Relaxed structures from a DFT study of F on C's site in C (Fd-3m)

They can include metastable forms and reference structures, such as a clean host or a free molecule. Learned potentials proposed many of the starting structures, and made any amorphous part.

A periodic cell (C279F, charge -2, atomic moments summing to 0.7 μB), relaxed in r2SCAN:
280
Lattice="0 -7.1195 10.6792 -7.1195 -10.6792 0 10.6792 0 -7.1195" pbc="T T T"
C 9.345 -1.344 -6.693
F 3.642 -9.989 -6.429
C 4.881 -7.572 -5.79
C 6.674 -5.784 -5.786
C 8.455 -4.003 -5.783
C 8.458 -0.431 -5.785
C 2.948 -9.193 -5.634
C 3.976 -8.414 -4.856
C 5.778 -6.68 -4.901
C 7.564 -4.895 -4.895
C 5.785 -3.113 -4.894
C 9.352 -3.109 -4.899
C 7.57 -1.33 -4.897
C 2.169 -10.201 -4.839
C 3.116 -11.111 -4.01
C 1.294 -9.334 -3.964
C 4.881 -9.348 -4.015
C 6.669 -7.57 -4.011
C 3.105 -7.534 -3.975
C 4.894 -5.782 -4.005
C 6.677 -4.003 -4.005
C 4.895 -2.225 -4.003
C 8.46 -2.222 -4.008
C 6.674 -0.444 -4.003
C 2.23 -12.009 -3.119
C 0.425 -10.229 -3.093
C 4 -10.229 -3.117
C 5.777 -8.46 -3.123
C 2.211 -8.442 -3.094
C 0.44 -6.668 -3.109
C 3.999 -6.659 -3.101
C 7.561 -6.678 -3.119
C 2.224 -4.889 -3.108
C 5.786 -4.894 -3.116
C 4.005 -3.112 -3.111
C 7.568 -3.113 -3.117
C 5.786 -1.335 -3.114
C 3.116 -12.905 -2.225
C -2.223 -11.125 -2.226
C 1.333 -11.123 -2.221
C 4.892 -11.119 -2.228
C -0.458 -9.343 -2.211
C 3.11 -9.34 -2.22
C 1.328 -7.556 -2.212
C 4.891 -7.564 -2.227
C -0.446 -5.78 -2.22
C 3.116 -5.775 -2.215
C 6.675 -5.785 -2.227
C 1.338 -4.002 -2.222
C 4.897 -4.003 -2.224
C 8.456 -4.004 -2.227
C 3.116 -2.222 -2.221
C 6.678 -2.225 -2.225
C 2.226 -13.794 -1.335
C 0.446 -12.015 -1.333
C 4.004 -12.007 -1.34
C -1.341 -10.233 -1.327
C 2.222 -10.232 -1.331
C 5.781 -10.232 -1.337
C -3.112 -8.453 -1.336
C 0.438 -8.45 -1.326
C 4.002 -8.452 -1.333
C 7.561 -8.455 -1.339
C -1.335 -6.67 -1.332
C 2.223 -6.668 -1.327
C 5.781 -6.676 -1.339
C 0.446 -4.891 -1.332
C 4.006 -4.89 -1.329
C 7.568 -4.896 -1.337
C 2.226 -3.112 -1.328
C 5.789 -3.115 -1.334
C 4.004 -1.331 -1.329
C 4.892 -12.894 -0.454
C 6.669 -7.564 -0.452
C 3.117 -14.683 -0.445
C 1.336 -12.906 -0.443
C -4.01 -11.122 -0.442
C -0.445 -11.125 -0.443
C 3.112 -11.123 -0.445
C -2.229 -9.344 -0.441
C 1.332 -9.342 -0.441
C 4.892 -9.342 -0.445
C -0.449 -7.561 -0.439
C 3.114 -7.562 -0.442
C -3.991 -7.546 -0.436
C -2.219 -5.775 -0.441
C 1.335 -5.781 -0.44
C 4.897 -5.786 -0.444
C 8.456 -5.786 -0.447
C -0.441 -4.001 -0.442
C 3.121 -4.005 -0.44
C 6.679 -4.007 -0.445
C 1.34 -2.221 -0.441
C 4.9 -2.228 -0.444
C 0.449 -13.797 0.448
C 4.008 -13.779 0.43
C -1.333 -12.015 0.447
C 2.224 -12.014 0.447
C 5.783 -12.011 0.443
C -3.124 -10.237 0.445
C 0.442 -10.233 0.447
C 4.002 -10.233 0.444
C -4.896 -8.464 0.411
C -1.339 -8.454 0.447
C 2.224 -8.453 0.447
C 5.782 -8.454 0.443
C -3.104 -6.661 0.442
C 0.444 -6.671 0.449
C 4.005 -6.674 0.447
C 7.557 -6.679 0.434
C -1.33 -4.888 0.445
C 2.226 -4.893 0.449
C 5.794 -4.903 0.447
C 9.352 -4.901 0.45
C 0.451 -3.108 0.444
C 4.027 -3.133 0.451
C 2.239 -1.346 0.468
C 1.341 -14.689 1.337
C -3.976 -12.932 1.324
C -0.443 -12.906 1.335
C 3.115 -12.903 1.333
C -2.225 -11.125 1.335
C 1.333 -11.122 1.335
C 4.892 -11.123 1.334
C -4.02 -9.355 1.325
C -0.447 -9.342 1.337
C 3.114 -9.343 1.335
C 6.671 -9.345 1.334
C -2.228 -7.563 1.335
C 1.334 -7.563 1.337
C 4.895 -7.565 1.335
C 8.439 -7.561 1.317
C -0.445 -5.782 1.338
C 3.116 -5.784 1.337
C 6.68 -5.79 1.334
C 10.244 -5.79 1.344
C 1.338 -4.004 1.337
C 4.908 -4.017 1.333
C -0.435 -2.214 1.33
C -5.624 -11.291 1.464
C 4.039 -15.577 2.219
C -1.332 -13.797 2.225
C 2.229 -13.798 2.229
C -6.639 -12.019 2.223
C -3.109 -12.018 2.226
C 0.445 -12.013 2.225
C 4.003 -12.014 2.225
C -4.896 -10.269 2.215
C -1.337 -10.234 2.224
C 2.223 -10.233 2.225
C 5.782 -10.236 2.225
C -3.124 -8.462 2.217
C 0.444 -8.453 2.226
C 4.004 -8.454 2.225
C 7.56 -8.457 2.222
C -1.336 -6.676 2.225
C 2.226 -6.674 2.226
C 5.787 -6.676 2.225
C 9.345 -6.695 2.214
C 0.447 -4.894 2.226
C 4.009 -4.898 2.227
C 7.571 -4.9 2.229
C 2.231 -3.121 2.227
C 1.34 -16.465 3.127
C -0.446 -14.683 3.115
C 3.116 -14.69 3.126
C -5.794 -12.921 3.134
C -2.224 -12.903 3.114
C 1.333 -12.901 3.114
C 4.891 -12.905 3.115
C -3.991 -11.114 3.132
C -0.447 -11.122 3.115
C 3.113 -11.123 3.114
C 6.668 -11.13 3.116
C 8.437 -9.362 3.121
C -2.227 -9.344 3.114
C 1.334 -9.343 3.115
C 4.894 -9.344 3.115
C -0.445 -7.563 3.116
C 3.115 -7.564 3.115
C 6.675 -7.565 3.115
C -2.226 -5.786 3.115
C 1.336 -5.784 3.117
C 4.896 -5.786 3.115
C -0.443 -4.005 3.117
C 3.115 -4.007 3.116
C -1.336 -15.572 4.005
C 2.17 -15.518 4.036
C -3.116 -13.792 4.004
C 0.425 -13.775 4.008
C 4 -13.795 4.007
C -4.895 -12.014 4.008
C -1.339 -12.008 4.007
C 2.223 -12.011 4.005
C 5.779 -12.017 4.004
C -3.105 -10.236 4.016
C 0.444 -10.233 4.005
C 4.004 -10.235 4.004
C 7.554 -10.245 4.003
C -1.336 -8.455 4.003
C 2.226 -8.455 4.004
C 5.785 -8.455 4.004
C 0.446 -6.676 4.005
C 4.006 -6.676 4.005
C 7.565 -6.671 4.006
C -1.334 -4.896 4.003
C 2.227 -4.898 4.008
C 0.449 -3.13 4.02
C -0.446 -16.46 4.895
C -2.227 -14.681 4.894
C 1.295 -14.644 4.904
C -4.007 -12.901 4.896
C -0.457 -12.894 4.894
C 3.111 -12.898 4.897
C -2.222 -11.118 4.901
C 1.334 -11.122 4.894
C 4.894 -11.123 4.896
C -4.007 -9.344 4.892
C -0.445 -9.343 4.894
C 3.117 -9.345 4.894
C 6.675 -9.344 4.895
C -2.227 -7.565 4.892
C 1.337 -7.565 4.894
C 4.896 -7.565 4.894
C -0.445 -5.786 4.894
C 3.116 -5.786 4.896
C 1.333 -4.014 4.904
C -3.113 -15.573 5.782
C 0.424 -15.56 5.797
C -4.894 -13.793 5.784
C -1.343 -13.788 5.787
C 2.212 -13.774 5.795
C -3.116 -12.012 5.787
C 0.44 -12.011 5.783
C 4.003 -12.011 5.786
C -1.332 -10.235 5.787
C 2.226 -10.233 5.784
C 0.447 -8.455 5.784
C 4.006 -8.455 5.784
C -1.334 -6.677 5.783
C 2.227 -6.677 5.786
C 5.789 -6.672 5.78
C 0.447 -4.901 5.79
C -2.216 -16.465 6.666
C -4.006 -14.684 6.673
C -0.457 -14.676 6.682
C -2.23 -12.902 6.678
C 1.33 -12.893 6.681
C -4.007 -11.121 6.674
C -0.443 -11.127 6.671
C 3.116 -11.121 6.677
C -2.226 -9.344 6.671
C 1.338 -9.345 6.673
C -0.443 -7.565 6.673
C 3.12 -7.565 6.672
C 1.337 -5.788 6.676
C -3.096 -17.351 7.547
C -4.891 -15.575 7.559
C -1.34 -15.57 7.569
C -3.119 -13.794 7.567
C -1.337 -12.014 7.565
C -3.116 -10.233 7.563
C 0.447 -10.247 7.553
C -1.335 -8.459 7.557
C 2.226 -8.452 7.566
C 0.449 -6.679 7.569
C -3.979 -16.476 8.428
C -5.795 -14.665 8.436
C -0.435 -9.368 8.431
C -2.227 -14.682 8.459
C -4.008 -12.901 8.455
C -2.226 -11.124 8.454
C 1.339 -7.564 8.457
C -4.882 -17.334 9.333
C -4.896 -13.79 9.343
C -3.116 -12.013 9.344
C -1.335 -10.24 9.341
C 0.443 -8.47 9.329
C -5.625 -16.334 10.068
C -0.581 -7.737 10.062

A periodic cell (C279F, atomic moments summing to 0.7 μB), relaxed in r2SCAN:
280
Lattice="0 -7.1195 10.6792 -7.1195 -10.6792 0 10.6792 0 -7.1195" pbc="T T T"
C 9.339 -1.333 -6.689
C 4.885 -7.567 -5.791
C 6.674 -5.785 -5.785
C 8.454 -4.004 -5.785
C 8.458 -0.437 -5.79
C 2.948 -9.178 -5.641
C 2.212 -10.218 -4.887
C 3.988 -8.442 -4.887
C 5.78 -6.678 -4.899
C 7.564 -4.895 -4.895
C 5.784 -3.114 -4.895
C 9.347 -3.112 -4.897
C 7.568 -1.332 -4.898
C 3.124 -11.12 -4.005
C 4.889 -9.353 -4.006
C 1.314 -9.345 -3.983
C 6.67 -7.566 -4.008
C 3.115 -7.543 -3.984
C 4.893 -5.783 -4.005
C 6.675 -4.003 -4.006
C 4.894 -2.225 -4.004
C 8.457 -2.222 -4.008
C 6.674 -0.445 -4.004
C 2.227 -12.012 -3.117
C 0.435 -10.233 -3.104
C 4.005 -10.235 -3.113
C 2.221 -8.45 -3.106
C 5.78 -8.456 -3.119
C 0.445 -6.673 -3.112
C 4.001 -6.663 -3.105
C 7.561 -6.676 -3.117
C 2.225 -4.891 -3.11
C 5.784 -4.893 -3.117
C 4.004 -3.114 -3.113
C 7.566 -3.113 -3.117
C 5.785 -1.336 -3.114
C 3.115 -12.905 -2.224
C -2.225 -11.124 -2.224
C 1.334 -11.123 -2.224
C 4.897 -11.124 -2.222
C -0.451 -9.344 -2.217
C 3.113 -9.343 -2.222
C 1.333 -7.563 -2.219
C 4.89 -7.563 -2.227
C -0.444 -5.784 -2.223
C 3.115 -5.778 -2.217
C 6.672 -5.784 -2.228
C 1.335 -4.003 -2.222
C 4.895 -4.003 -2.224
C 8.454 -4.004 -2.228
C 3.113 -2.222 -2.222
C 6.676 -2.224 -2.226
C 2.224 -13.794 -1.337
C 0.446 -12.015 -1.335
C 4.005 -12.011 -1.338
C -1.338 -10.234 -1.33
C 2.224 -10.234 -1.334
C 5.785 -10.234 -1.334
C -3.11 -8.452 -1.336
C 0.443 -8.454 -1.331
C 4.003 -8.454 -1.334
C 7.561 -8.455 -1.339
C -1.333 -6.673 -1.333
C 2.224 -6.673 -1.331
C 5.78 -6.676 -1.34
C 0.446 -4.895 -1.333
C 4.005 -4.891 -1.331
C 7.564 -4.895 -1.339
C 2.223 -3.111 -1.33
C 5.786 -3.115 -1.335
C 4.002 -1.333 -1.331
C 4.895 -12.898 -0.451
C 6.666 -7.564 -0.453
C 8.452 -5.784 -0.45
C 3.114 -14.682 -0.448
C 1.335 -12.905 -0.445
C -4.007 -11.121 -0.433
C -0.444 -11.125 -0.444
C 3.113 -11.124 -0.445
C -2.225 -9.344 -0.442
C 1.334 -9.344 -0.443
C 4.892 -9.345 -0.445
C -0.445 -7.564 -0.442
C 3.114 -7.564 -0.444
C -3.989 -7.547 -0.447
C -2.22 -5.78 -0.444
C 1.335 -5.785 -0.442
C 4.894 -5.785 -0.445
C -0.443 -4.005 -0.444
C 3.117 -4.005 -0.44
C 6.676 -4.006 -0.446
C 1.333 -2.222 -0.433
C 4.898 -2.226 -0.443
C 0.446 -13.795 0.445
C 4.004 -13.783 0.432
C -1.332 -12.016 0.446
C 2.223 -12.013 0.445
C 5.784 -12.012 0.444
C -3.113 -10.236 0.449
C 0.445 -10.234 0.446
C 4.003 -10.234 0.444
C -1.335 -8.454 0.447
C 2.225 -8.455 0.446
C 5.781 -8.455 0.442
C -4.899 -8.45 0.43
C -3.108 -6.667 0.444
C 0.445 -6.675 0.448
C 4.005 -6.676 0.446
C 7.554 -6.676 0.431
C -1.332 -4.892 0.446
C 2.227 -4.897 0.448
C 5.789 -4.9 0.445
C 9.344 -4.895 0.442
C 0.448 -3.117 0.449
C 4.022 -3.13 0.45
C 2.268 -1.378 0.473
F -6.422 -10.494 0.649
C 1.336 -14.685 1.334
C -3.972 -12.937 1.345
C -0.443 -12.906 1.336
C 3.113 -12.902 1.332
C -2.219 -11.127 1.338
C 1.334 -11.123 1.335
C 4.893 -11.124 1.334
C -4.008 -9.354 1.332
C -0.444 -9.344 1.336
C 3.114 -9.345 1.335
C 6.67 -9.346 1.332
C -2.226 -7.564 1.335
C 1.335 -7.565 1.336
C 4.894 -7.566 1.335
C 8.432 -7.565 1.308
C -0.445 -5.785 1.336
C 3.116 -5.787 1.337
C 6.676 -5.788 1.332
C 10.232 -5.783 1.328
C 1.338 -4.01 1.339
C 4.904 -4.015 1.336
C -0.434 -2.223 1.333
C -5.641 -11.269 1.482
C 4.008 -15.563 2.21
C -1.329 -13.8 2.226
C 2.225 -13.795 2.225
C -3.097 -12.024 2.235
C 0.446 -12.014 2.225
C 4.003 -12.014 2.223
C -1.333 -10.234 2.226
C 2.225 -10.234 2.225
C 5.782 -10.236 2.224
C -3.119 -8.457 2.222
C 0.445 -8.455 2.225
C 4.004 -8.455 2.225
C 7.557 -8.457 2.219
C -1.336 -6.676 2.226
C 2.226 -6.677 2.226
C 5.786 -6.677 2.224
C 9.333 -6.679 2.209
C 0.446 -4.898 2.227
C 4.01 -4.902 2.227
C 7.567 -4.897 2.225
C 2.236 -3.133 2.236
C -6.651 -12.053 2.266
C -4.858 -10.256 2.264
C 1.335 -16.465 3.116
C -0.444 -14.685 3.115
C 3.114 -14.683 3.116
C -5.776 -12.935 3.145
C -2.215 -12.909 3.12
C 1.333 -12.902 3.114
C 4.892 -12.903 3.114
C -3.976 -11.132 3.144
C -0.443 -11.124 3.115
C 3.114 -11.124 3.114
C 6.669 -11.129 3.114
C 8.437 -9.362 3.112
C -2.224 -9.345 3.116
C 1.335 -9.345 3.115
C 4.894 -9.345 3.114
C -0.445 -7.565 3.115
C 3.115 -7.566 3.116
C 6.674 -7.566 3.113
C -2.227 -5.786 3.114
C 1.336 -5.788 3.116
C 4.898 -5.789 3.116
C -0.444 -4.008 3.116
C 3.121 -4.016 3.121
C -1.333 -15.575 4.005
C 2.208 -15.557 4.011
C -3.11 -13.798 4.008
C 0.434 -13.783 4.005
C 4.001 -13.795 4.003
C -4.885 -12.024 4.021
C -1.333 -12.012 4.009
C 2.224 -12.013 4.004
C 5.781 -12.017 4.004
C -3.102 -10.236 4.018
C 0.445 -10.234 4.005
C 4.004 -10.234 4.005
C 7.556 -10.243 4.003
C -1.335 -8.455 4.004
C 2.225 -8.456 4.005
C 5.785 -8.456 4.004
C 0.445 -6.676 4.005
C 4.007 -6.678 4.006
C 7.566 -6.674 4.002
C -1.336 -4.896 4.003
C 2.228 -4.902 4.009
C 0.448 -3.13 4.019
C -0.444 -16.463 4.894
C -2.223 -14.686 4.896
C 1.311 -14.659 4.893
C -3.999 -12.909 4.903
C -0.45 -12.899 4.895
C 3.113 -12.901 4.895
C -2.219 -11.124 4.902
C 1.335 -11.123 4.895
C 4.894 -11.124 4.895
C -4.006 -9.345 4.894
C -0.444 -9.344 4.894
C 3.115 -9.345 4.894
C 6.675 -9.345 4.894
C -2.227 -7.565 4.892
C 1.335 -7.566 4.894
C 4.896 -7.566 4.895
C -0.445 -5.786 4.894
C 3.117 -5.789 4.896
C 1.336 -4.014 4.902
C -3.112 -15.576 5.784
C 0.437 -15.569 5.788
C -4.892 -13.797 5.787
C -1.336 -13.793 5.787
C 2.22 -13.785 5.788
C -3.112 -12.016 5.79
C 0.444 -12.014 5.784
C 4.003 -12.012 5.785
C -1.332 -10.236 5.786
C 2.225 -10.233 5.785
C 0.446 -8.455 5.784
C 4.005 -8.456 5.785
C -1.337 -6.675 5.781
C 2.226 -6.678 5.785
C 5.788 -6.675 5.782
C 0.445 -4.899 5.787
C -2.219 -16.465 6.67
C -4.002 -14.685 6.672
C -0.448 -14.682 6.678
C -2.225 -12.906 6.678
C 1.334 -12.899 6.678
C -4.004 -11.124 6.675
C -0.443 -11.128 6.672
C 3.114 -11.122 6.676
C -2.227 -9.345 6.669
C 1.335 -9.345 6.674
C -0.446 -7.565 6.67
C 3.116 -7.566 6.674
C 1.334 -5.788 6.673
C -3.106 -17.354 7.556
C -4.892 -15.572 7.557
C -1.335 -15.573 7.566
C -3.115 -13.795 7.566
C -1.334 -12.016 7.565
C -3.115 -10.234 7.563
C 0.445 -10.242 7.557
C -1.339 -8.457 7.555
C 2.222 -8.452 7.567
C 0.442 -6.675 7.563
C -3.987 -16.464 8.435
C -5.786 -14.662 8.428
C -0.447 -9.362 8.434
C -2.222 -14.683 8.455
C -4.005 -12.901 8.453
C -2.226 -11.127 8.453
C 1.33 -7.561 8.456
C -4.893 -17.338 9.334
C -4.894 -13.788 9.339
C -3.115 -12.014 9.344
C -1.337 -10.24 9.342
C 0.43 -8.456 9.334
C -5.655 -16.306 10.068
C -0.604 -7.696 10.068

A periodic cell (C279F, atomic moments summing to 0.6 μB), relaxed in r2SCAN:
280
Lattice="0 -7.1195 10.6792 -7.1195 -10.6792 0 10.6792 0 -7.1195" pbc="T T T"
C 9.333 -1.339 -6.689
C 4.888 -7.567 -5.791
C 6.674 -5.783 -5.785
C 8.454 -4.005 -5.785
C 8.456 -0.439 -5.791
C 2.944 -9.175 -5.639
C 2.212 -10.22 -4.888
C 3.991 -8.443 -4.889
C 5.781 -6.676 -4.898
C 7.564 -4.894 -4.895
C 5.784 -3.114 -4.894
C 9.348 -3.112 -4.897
C 7.567 -1.332 -4.898
C 3.125 -11.12 -4.006
C 4.89 -9.353 -4.006
C 1.315 -9.347 -3.985
C 6.67 -7.567 -4.009
C 3.116 -7.545 -3.985
C 4.894 -5.782 -4.004
C 6.675 -4.003 -4.005
C 4.894 -2.225 -4.004
C 8.457 -2.222 -4.008
C 6.674 -0.445 -4.005
C 2.228 -12.012 -3.118
C 0.436 -10.234 -3.105
C 4.007 -10.235 -3.113
C 2.221 -8.452 -3.107
C 5.782 -8.457 -3.118
C 0.445 -6.674 -3.113
C 4.004 -6.666 -3.106
C 7.562 -6.677 -3.118
C 2.225 -4.892 -3.112
C 5.784 -4.893 -3.116
C 4.003 -3.112 -3.113
C 7.567 -3.114 -3.118
C 5.785 -1.335 -3.115
C 3.115 -12.905 -2.224
C -2.224 -11.124 -2.225
C 1.334 -11.124 -2.224
C 4.895 -11.126 -2.221
C -0.449 -9.345 -2.219
C 3.114 -9.344 -2.223
C 1.334 -7.564 -2.221
C 4.893 -7.564 -2.225
C -0.443 -5.785 -2.223
C 3.114 -5.78 -2.221
C 6.673 -5.785 -2.229
C 1.335 -4.005 -2.224
C 4.894 -4.003 -2.225
C 8.454 -4.003 -2.227
C 3.112 -2.222 -2.222
C 6.676 -2.225 -2.227
C 2.224 -13.794 -1.336
C 0.445 -12.015 -1.335
C 4.005 -12.014 -1.335
C -1.336 -10.235 -1.332
C 2.224 -10.234 -1.335
C 5.785 -10.234 -1.334
C -3.108 -8.453 -1.337
C 0.444 -8.454 -1.332
C 4.003 -8.455 -1.335
C 7.563 -8.455 -1.337
C -1.332 -6.674 -1.334
C 2.225 -6.674 -1.332
C 5.782 -6.675 -1.339
C 0.446 -4.894 -1.333
C 4.005 -4.894 -1.334
C 7.564 -4.895 -1.339
C 2.223 -3.111 -1.331
C 5.787 -3.115 -1.336
C 4.003 -1.333 -1.331
C 6.668 -7.564 -0.452
C 8.452 -5.784 -0.45
C 3.114 -14.683 -0.448
C 1.334 -12.904 -0.445
C 4.894 -12.9 -0.448
C -4.005 -11.121 -0.435
C -0.444 -11.125 -0.444
C 3.114 -11.123 -0.445
C -2.223 -9.344 -0.444
C 1.334 -9.345 -0.443
C 4.893 -9.344 -0.445
C -0.444 -7.565 -0.443
C 3.114 -7.565 -0.444
C -3.985 -7.546 -0.443
C -2.22 -5.781 -0.444
C 1.336 -5.784 -0.443
C 4.894 -5.785 -0.445
C -0.444 -4.006 -0.444
C 3.116 -4.007 -0.444
C 6.676 -4.005 -0.446
C 1.332 -2.223 -0.435
C 4.898 -2.226 -0.444
C 0.446 -13.796 0.445
C 4.004 -13.784 0.434
C -1.332 -12.016 0.446
C 2.225 -12.014 0.444
C 5.785 -12.012 0.444
C -3.112 -10.236 0.447
C 0.445 -10.235 0.446
C 4.004 -10.234 0.445
C -1.334 -8.455 0.447
C 2.224 -8.455 0.446
C 5.782 -8.456 0.443
C -4.888 -8.444 0.431
C -3.106 -6.666 0.445
C 0.446 -6.675 0.446
C 4.005 -6.676 0.445
C 7.553 -6.675 0.433
C -1.333 -4.894 0.446
C 2.227 -4.897 0.447
C 5.787 -4.898 0.444
C 9.344 -4.895 0.443
C 0.447 -3.116 0.447
C 4.018 -3.129 0.447
C 2.266 -1.374 0.468
F -6.441 -10.485 0.68
C 1.335 -14.685 1.335
C -3.974 -12.935 1.344
C -0.443 -12.906 1.335
C 3.114 -12.901 1.333
C -2.22 -11.127 1.338
C 1.335 -11.125 1.335
C 4.893 -11.124 1.335
C -4.005 -9.353 1.332
C -0.444 -9.345 1.336
C 3.114 -9.345 1.335
C 6.67 -9.345 1.334
C -2.224 -7.565 1.335
C 1.335 -7.565 1.337
C 4.893 -7.566 1.334
C 8.43 -7.562 1.31
C -0.443 -5.786 1.336
C 3.116 -5.787 1.336
C 6.672 -5.786 1.332
C 10.234 -5.785 1.33
C 1.338 -4.009 1.337
C 4.902 -4.012 1.336
C -0.435 -2.223 1.332
C -5.646 -11.26 1.473
C 4.006 -15.558 2.208
C -1.331 -13.797 2.226
C 2.224 -13.794 2.225
C -3.099 -12.024 2.234
C 0.445 -12.014 2.225
C 4.003 -12.014 2.225
C -1.333 -10.235 2.226
C 2.224 -10.235 2.225
C 5.782 -10.236 2.224
C -3.117 -8.457 2.223
C 0.445 -8.455 2.226
C 4.004 -8.456 2.225
C 7.557 -8.457 2.221
C -1.335 -6.675 2.225
C 2.225 -6.676 2.226
C 5.785 -6.677 2.224
C 9.326 -6.676 2.206
C 0.446 -4.897 2.227
C 4.009 -4.901 2.226
C 7.564 -4.896 2.224
C 2.235 -3.133 2.235
C -6.65 -12.054 2.265
C -4.855 -10.255 2.263
C 1.331 -16.464 3.114
C -0.446 -14.684 3.115
C 3.116 -14.681 3.115
C -5.776 -12.934 3.144
C -2.218 -12.91 3.121
C 1.333 -12.901 3.115
C 4.894 -12.903 3.114
C -3.976 -11.133 3.144
C -0.444 -11.123 3.116
C 3.113 -11.124 3.115
C 6.67 -11.128 3.115
C 8.435 -9.363 3.116
C -2.223 -9.345 3.116
C 1.335 -9.344 3.115
C 4.893 -9.345 3.115
C -0.445 -7.564 3.115
C 3.115 -7.566 3.115
C 6.673 -7.566 3.113
C -2.227 -5.786 3.114
C 1.335 -5.788 3.117
C 4.896 -5.788 3.115
C -0.445 -4.008 3.116
C 3.121 -4.015 3.12
C -1.334 -15.576 4.004
C 2.208 -15.557 4.006
C -3.111 -13.799 4.01
C 0.433 -13.783 4.005
C 4.003 -13.794 4.003
C -4.886 -12.023 4.021
C -1.332 -12.014 4.008
C 2.224 -12.014 4.005
C 5.781 -12.015 4.004
C -3.102 -10.237 4.018
C 0.446 -10.234 4.005
C 4.003 -10.235 4.005
C 7.555 -10.243 4.004
C -1.335 -8.454 4.004
C 2.225 -8.456 4.005
C 5.784 -8.456 4.004
C 0.444 -6.676 4.006
C 4.005 -6.677 4.005
C 7.564 -6.673 4.002
C -1.337 -4.896 4.004
C 2.227 -4.901 4.008
C 0.447 -3.13 4.018
C -0.446 -16.464 4.894
C -2.223 -14.687 4.896
C 1.311 -14.661 4.892
C -4 -12.909 4.903
C -0.449 -12.9 4.897
C 3.113 -12.902 4.895
C -2.218 -11.126 4.902
C 1.335 -11.123 4.895
C 4.893 -11.124 4.895
C -4.005 -9.345 4.896
C -0.444 -9.344 4.894
C 3.115 -9.345 4.895
C 6.673 -9.345 4.895
C -2.227 -7.564 4.892
C 1.335 -7.566 4.895
C 4.895 -7.566 4.894
C -0.447 -5.786 4.894
C 3.116 -5.788 4.896
C 1.336 -4.014 4.902
C -3.113 -15.576 5.784
C 0.438 -15.571 5.787
C -4.893 -13.797 5.787
C -1.336 -13.795 5.787
C 2.221 -13.787 5.787
C -3.112 -12.016 5.79
C 0.445 -12.013 5.785
C 4.004 -12.013 5.785
C -1.333 -10.235 5.786
C 2.225 -10.233 5.785
C 0.444 -8.455 5.784
C 4.005 -8.455 5.785
C -1.336 -6.676 5.782
C 2.225 -6.677 5.785
C 5.786 -6.675 5.783
C 0.445 -4.899 5.787
C -2.221 -16.465 6.671
C -4.003 -14.685 6.674
C -0.447 -14.684 6.677
C -2.223 -12.905 6.677
C 1.334 -12.902 6.677
C -4.005 -11.123 6.676
C -0.444 -11.128 6.672
C 3.115 -11.122 6.676
C -2.227 -9.346 6.672
C 1.334 -9.345 6.673
C -0.446 -7.565 6.673
C 3.115 -7.565 6.673
C 1.335 -5.786 6.674
C -3.106 -17.355 7.556
C -4.892 -15.572 7.559
C -1.335 -15.574 7.566
C -3.114 -13.794 7.566
C -1.334 -12.016 7.566
C -3.115 -10.235 7.565
C 0.445 -10.243 7.557
C -1.339 -8.457 7.556
C 2.222 -8.452 7.567
C 0.444 -6.674 7.564
C -3.985 -16.467 8.435
C -5.788 -14.661 8.431
C -0.443 -9.363 8.435
C -2.222 -14.684 8.455
C -4.004 -12.902 8.454
C -2.225 -11.126 8.455
C 1.33 -7.559 8.456
C -4.887 -17.34 9.332
C -4.892 -13.788 9.34
C -3.115 -12.014 9.344
C -1.337 -10.24 9.342
C 0.432 -8.459 9.333
C -5.639 -16.296 10.063
C -0.614 -7.706 10.064
